Trigonal Al5Bi2AsSb2 from first principles

This crystal was modelled from Al5P2AsSb2 (R3m; itself made from AlP by substitution) by replacing P by Bi.

We optimised the atoms and lattice with plane-wave r2SCAN in our DFT code, keeping the symmetry. We then ran G0W0@HSE06 (VASP) on the result. For comparison we relaxed it with PBEsol (our DFT code).

Computing times, on virtual CPUs of a shared AMD EPYC server
Method | k-points | One run
r2SCAN (our DFT code) | 7×7×7 | 1.9 min on 1 CPU
PBEsol (our DFT code) | 7×7×7 | 99 s on 1 CPU
r2SCAN+SOC (our DFT code) | 7×7×7 | 1.9 min on 4 CPUs
r2SCAN0 (VASP) | 4×4×4 | not given
HSE06 (our DFT code) | 7×7×7 | 2.6 min on 12 CPUs
G0W0@HSE06 (VASP) | 3×3×3 | not given
evGW0@r2SCAN (VASP) | 3×3×3 | not given
One run is the wall time to compute the 10-atom cell from scratch, at fixed geometry with those k-points, plus any analysis of its bands, orbitals and charges, which differs between methods.

The G0W0@HSE06 gap is rough, as its basis and k-mesh aren't fully converged. Spin-orbit coupling is left out of the properties listed below, though the crystal holds Bi and Sb.

Property | r2SCAN | G0W0@HSE06 | PBEsol
Band gap (eV) | 0.33 | 0.80 | 0.00
Formation energy (eV/atom) | −0.195 | n/a | −0.056
Volume per atom (Å³) | 29.13 | n/a | 28.92
Harmonic-mean electron mass (m_e) | 0.088 | n/a | n/a

In r2SCAN the valence edge is mainly Bi p; the conduction edge is mainly Al s and As s. The self-consistent evGW0@r2SCAN in the program VASP gives a band gap of 0.77 eV. r2SCAN0 typically makes a semiconductor's gap 0.7 eV too wide. The hybrid r2SCAN0 in the program VASP disagrees on the band gap, giving 1.41 eV.

At 0 K, r2SCAN finds no imaginary vibration at the zone centre.

data_Al5Bi2AsSb2
_symmetry_space_group_name_H-M 'R3m'
_symmetry_Int_Tables_number 160
_cell_length_a 4.35
_cell_length_b 4.35
_cell_length_c 53.332
_cell_angle_alpha 90
_cell_angle_beta 90
_cell_angle_gamma 120
loop_
_atom_site_label
_atom_site_fract_x
_atom_site_fract_y
_atom_site_fract_z
Al1 0 0 0.9962
Al2 0 0 0.3996
Al3 0 0 0.8
Al4 0 0 0.2003
Al5 0 0 0.6036
Bi1 0 0 0.3483
Bi2 0 0 0.5522
As1 0 0 0.9499
Sb1 0 0 0.7498
Sb2 0 0 0.1502